Relaxed structures: WAlO4

In WAlO4, one Al atom in 6 was replaced by Ge or Pb. All runs used one cell of 36 atoms, in which the atoms and the lattice relaxed.

WAlO4 (C2/m), relaxed in r2SCAN+rVV10:
{"group": "C2/m", "cell": {"a": 9.092, "b": 5.712, "c": 4.55, "beta": 92.26}, "sites": [["Al", "4i", 0.2394, 0, 0.511], ["O", "4i", 0.0979, 0, 0.7999], ["O", "4i", 0.1151, 0.5, 0.777], ["O", "8j", 0.1503, 0.2538, 0.3022], ["W", "4g", 0, 0.2721, 0]]}

Ge substituting for Al in WAlO4 (C2/m), 1 in 6, spin-polarized, relaxed in HSE06:
36
Lattice="-4.3822 2.8469 -4.5677 4.7475 2.8463 -4.568 0.1832 -5.6924 -4.5673" pbc="T T T"
O -0.944 -1.389 -10.501
O 1.453 0.018 -10.128
O 1.29 2.863 -10.043
W 0.339 4.453 -9.162
W 0.366 -1.279 -9.135
W 0.352 1.339 -9.136
O -0.555 -2.847 -8.217
O -0.562 2.859 -8.216
O 3.813 -2.837 -8.101
O -0.718 0.022 -8.126
O 1.668 -1.395 -7.761
O -2.871 1.444 -7.754
O 1.67 1.392 -7.762
O -2.851 -1.458 -7.731
O 1.694 4.308 -7.742
Ge -1.903 -2.853 -6.904
Al 2.656 0.003 -6.914
Al -1.888 2.855 -6.883
Al 2.454 -2.84 -6.8
Al -2.094 0.007 -6.777
Al 2.437 2.828 -6.813
O -1.158 -4.302 -5.983
O -1.132 -1.414 -5.959
O 3.407 1.451 -5.965
O 3.429 -1.441 -5.944
O -1.121 1.395 -5.937
O 1.263 -0.023 -5.584
O -3.267 2.849 -5.607
O 1.108 -2.853 -5.483
O 1.089 2.846 -5.473
W 0.185 -4.442 -4.569
W 0.2 1.268 -4.566
W 0.221 -1.328 -4.534
O -0.741 -2.851 -3.663
O -0.907 -0.031 -3.584
O 1.491 1.397 -3.193

Ge substituting for Al in WAlO4 (C2/m), 1 in 6, spin-polarized, relaxed in PBEsol:
36
Lattice="-4.3942 2.8538 -4.5842 4.7508 2.8532 -4.5751 0.1788 -5.7069 -4.5796" pbc="T T T"
O -0.954 -1.393 -10.539
O -0.961 1.405 -10.548
O 1.457 0.013 -10.151
O 1.286 2.867 -10.067
W 0.358 -1.291 -9.162
W 0.343 1.334 -9.16
W 0.332 4.445 -9.185
O -0.568 -2.854 -8.242
O -0.573 2.863 -8.239
O 3.812 -2.846 -8.128
O -0.738 0.016 -8.149
O -2.881 -1.449 -7.759
O 1.663 -1.403 -7.776
O 1.665 1.393 -7.777
O -2.889 1.451 -7.769
O 1.68 4.311 -7.761
Ge -1.914 -2.858 -6.921
Al 2.648 -0.004 -6.93
Al -1.903 2.863 -6.905
Al 2.451 -2.85 -6.818
Al -2.103 0.017 -6.8
Al 2.435 2.829 -6.832
O -1.153 -4.32 -5.994
O -1.139 -1.406 -5.978
O -1.13 1.405 -5.958
O 3.418 1.45 -5.978
O 1.275 -0.019 -5.597
O -3.275 2.858 -5.609
O 1.104 -2.861 -5.498
O 1.097 2.852 -5.49
W 0.18 -4.434 -4.58
W 0.194 1.274 -4.579
W 0.21 -1.322 -4.549
O -0.753 -2.86 -3.675
O -0.924 -0.025 -3.585
O 1.49 1.401 -3.193

Ge substituting for Al in WAlO4 (C2/m), 1 in 6, spin-polarized, relaxed in r2SCAN:
36
Lattice="-4.3906 2.853 -4.5782 4.7523 2.8524 -4.5743 0.1814 -5.7049 -4.5759" pbc="T T T"
O -0.949 -1.393 -10.527
O 1.461 0.016 -10.15
O 1.294 2.868 -10.065
W 0.363 -1.286 -9.153
W 0.348 1.34 -9.153
W 0.336 4.457 -9.179
O -0.566 -2.852 -8.23
O -0.572 2.864 -8.229
O 3.81 -2.844 -8.115
O -0.731 0.019 -8.138
O 1.667 -1.4 -7.771
O -2.879 1.448 -7.764
O 1.669 1.395 -7.773
O 1.691 4.314 -7.754
O -2.865 -1.456 -7.746
Ge -1.909 -2.86 -6.914
Al 2.653 0.001 -6.924
Al -1.896 2.861 -6.898
Al 2.454 -2.847 -6.813
Al -2.098 0.01 -6.793
Al 2.438 2.833 -6.829
O -1.157 -4.311 -5.994
O -1.137 -1.414 -5.973
O 3.431 -1.445 -5.959
O -1.126 1.401 -5.952
O 3.412 1.451 -5.978
O 1.272 -0.021 -5.597
O -3.267 2.856 -5.617
O 1.112 -2.861 -5.496
O 1.098 2.852 -5.489
W 0.184 -4.445 -4.576
W 0.198 1.273 -4.575
W 0.216 -1.329 -4.543
O -0.751 -2.859 -3.667
O -0.919 -0.028 -3.585
O 1.492 1.402 -3.194

Ge substituting for Al in WAlO4 (C2/m), 1 in 6, spin-polarized, relaxed in r2SCAN+rVV10:
36
Lattice="-4.3819 2.8495 -4.5701 4.7388 2.8487 -4.5624 0.1792 -5.6975 -4.5658" pbc="T T T"
O -0.951 -1.392 -10.505
O 1.456 0.016 -10.128
O 1.289 2.864 -10.043
W 0.332 4.45 -9.159
W 0.359 -1.284 -9.134
W 0.343 1.338 -9.133
O -0.57 -2.849 -8.212
O -0.576 2.86 -8.211
O 3.795 -2.841 -8.094
O -0.736 0.019 -8.12
O 1.66 -1.399 -7.752
O 1.662 1.393 -7.754
O -2.862 -1.453 -7.73
O -2.876 1.446 -7.748
O 1.682 4.308 -7.736
Ge -1.909 -2.855 -6.901
Al 2.645 0 -6.908
Al -1.893 2.858 -6.884
Al 2.444 -2.844 -6.797
Al -2.096 0.011 -6.78
Al 2.43 2.828 -6.812
O -1.155 -4.306 -5.982
O -1.135 -1.411 -5.961
O 3.402 1.449 -5.964
O 3.421 -1.443 -5.945
O -1.125 1.4 -5.94
O 1.27 -0.021 -5.586
O -3.259 2.853 -5.606
O 1.109 -2.857 -5.484
O 1.095 2.848 -5.477
W 0.181 -4.439 -4.566
W 0.195 1.271 -4.565
W 0.213 -1.326 -4.534
O -0.753 -2.855 -3.659
O -0.922 -0.027 -3.576
O 1.487 1.4 -3.185

Pb substituting for Al in WAlO4 (C2/m), 1 in 6, spin-polarized, relaxed in HSE06:
36
Lattice="-4.4029 2.9671 -4.5811 4.8393 2.9794 -4.64 0.2059 -5.9095 -4.5861" pbc="T T T"
O -0.974 -1.439 -10.54
O 1.185 0.032 -9.98
W 0.426 -1.457 -9.201
W 0.351 1.716 -9.18
W 0.396 4.312 -9.19
O -0.334 -2.945 -8.421
O -0.54 0.016 -8.279
O 4.186 -3.015 -8.198
O -0.723 2.982 -8.18
O 1.826 -1.472 -7.862
O -2.916 -1.075 -7.902
O 1.716 1.448 -7.857
O 1.649 4.043 -7.889
Al 2.697 0.001 -7.061
Pb -1.993 -2.945 -6.88
Al 2.627 -2.939 -6.91
Al -1.968 0.176 -6.939
Al 2.614 2.822 -6.877
Al -2.05 2.997 -6.755
O 3.512 1.382 -6.062
O 3.517 -1.472 -6.024
O -1.069 1.55 -5.958
O -1.071 -4.816 -5.86
O -1.002 -1.044 -5.926
O 1.069 -2.863 -5.623
O -3.402 -0.021 -5.603
O 1.371 0.015 -5.635
O 1.185 2.982 -5.537
O -3.362 2.873 -5.35
W 0.208 -4.429 -4.59
W 0.251 -1.313 -4.625
W 0.295 1.281 -4.635
O -0.83 -2.853 -3.826
O -0.792 0.039 -3.571
O 1.537 -1.35 -3.172
O 1.532 1.503 -3.211

Pb substituting for Al in WAlO4 (C2/m), 1 in 6, spin-polarized, relaxed in PBEsol:
36
Lattice="-4.4204 2.961 -4.5975 4.8351 2.9714 -4.6352 0.1968 -5.9077 -4.5997" pbc="T T T"
O -0.994 -1.443 -10.565
O 1.174 0.043 -10.003
W 0.406 -1.462 -9.219
W 0.331 1.709 -9.2
W 0.367 4.313 -9.216
O -0.362 -2.968 -8.435
O -0.562 0.021 -8.294
O 4.168 -2.998 -8.196
O -0.746 2.976 -8.187
O 1.806 -1.482 -7.873
O -2.934 -1.089 -7.92
O 1.7 1.445 -7.867
O 1.631 4.061 -7.89
Al 2.673 -0.009 -7.062
Pb -2.012 -2.948 -6.901
Al 2.616 -2.943 -6.92
Al -1.974 0.163 -6.947
Al 2.589 2.82 -6.891
Al -2.058 2.991 -6.776
O 3.502 1.384 -6.066
O 3.501 -1.471 -6.03
O -1.085 1.538 -5.971
O -1.089 -4.808 -5.882
O -1.016 -1.078 -5.948
O 1.36 0.007 -5.651
O 1.064 -2.888 -5.644
O -3.406 -0.016 -5.626
O 1.177 2.961 -5.543
O -3.37 2.885 -5.371
W 0.199 -4.429 -4.603
W 0.248 -1.33 -4.622
W 0.285 1.274 -4.638
O -0.85 -2.874 -3.832
O -0.814 0.027 -3.577
O 1.533 -1.363 -3.174
O 1.534 1.492 -3.21

Pb substituting for Al in WAlO4 (C2/m), 1 in 6, spin-polarized, relaxed in r2SCAN:
36
Lattice="-4.4128 2.9744 -4.5895 4.8342 2.9863 -4.6334 0.1988 -5.9249 -4.5878" pbc="T T T"
O -0.993 -1.444 -10.545
O 1.173 0.041 -9.988
W 0.411 -1.46 -9.203
W 0.338 1.724 -9.184
W 0.378 4.326 -9.196
O -0.351 -2.961 -8.419
O -0.558 0.028 -8.279
O 4.165 -3.02 -8.186
O -0.744 2.99 -8.175
O 1.816 -1.476 -7.862
O -2.924 -1.084 -7.907
O 1.707 1.454 -7.856
O 1.637 4.066 -7.88
Al 2.683 0.001 -7.057
Pb -2.005 -2.954 -6.886
Al 2.618 -2.948 -6.908
Al -1.973 0.173 -6.943
Al 2.598 2.831 -6.876
Al -2.059 3.004 -6.761
O 3.504 1.389 -6.059
O 3.507 -1.471 -6.024
O -1.083 1.55 -5.963
O -1.087 -4.823 -5.866
O -1.012 -1.061 -5.938
O 1.071 -2.875 -5.631
O -3.398 -0.016 -5.618
O 1.367 0.015 -5.643
O 1.182 2.977 -5.54
O -3.367 2.883 -5.363
W 0.201 -4.441 -4.592
W 0.247 -1.323 -4.622
W 0.286 1.281 -4.634
O -0.843 -2.865 -3.823
O -0.811 0.033 -3.567
O 1.533 -1.36 -3.17
O 1.529 1.502 -3.205

Pb substituting for Al in WAlO4 (C2/m), 1 in 6, spin-polarized, relaxed in r2SCAN+rVV10:
36
Lattice="-4.404 2.9701 -4.58 4.8167 2.9824 -4.616 0.1941 -5.917 -4.5746" pbc="T T T"
O -1 -1.442 -10.514
O 1.162 0.042 -9.961
W 0.402 -1.459 -9.177
W 0.329 1.721 -9.157
W 0.368 4.322 -9.17
O -0.359 -2.96 -8.392
O -0.565 0.031 -8.254
O 4.144 -3.015 -8.155
O -0.752 2.987 -8.149
O -2.92 -1.084 -7.886
O 1.626 4.063 -7.853
O 1.805 -1.475 -7.84
O 1.697 1.451 -7.832
Al 2.67 -0.001 -7.036
Pb -2.005 -2.95 -6.868
Al 2.605 -2.944 -6.886
Al -1.973 0.173 -6.924
Al 2.584 2.826 -6.855
Al -2.059 3.001 -6.743
O 3.493 -1.469 -6.006
O 3.491 1.389 -6.039
O -1.091 -4.816 -5.851
O -1.014 -1.062 -5.926
O -1.086 1.548 -5.946
O 1.065 -2.872 -5.618
O -3.39 -0.014 -5.606
O 1.363 0.013 -5.63
O 1.176 2.969 -5.525
O -3.359 2.879 -5.349
W 0.196 -4.435 -4.578
W 0.243 -1.321 -4.609
W 0.281 1.279 -4.621
O -0.846 -2.861 -3.814
O -0.817 0.031 -3.555
O 1.524 -1.358 -3.159
O 1.522 1.499 -3.192
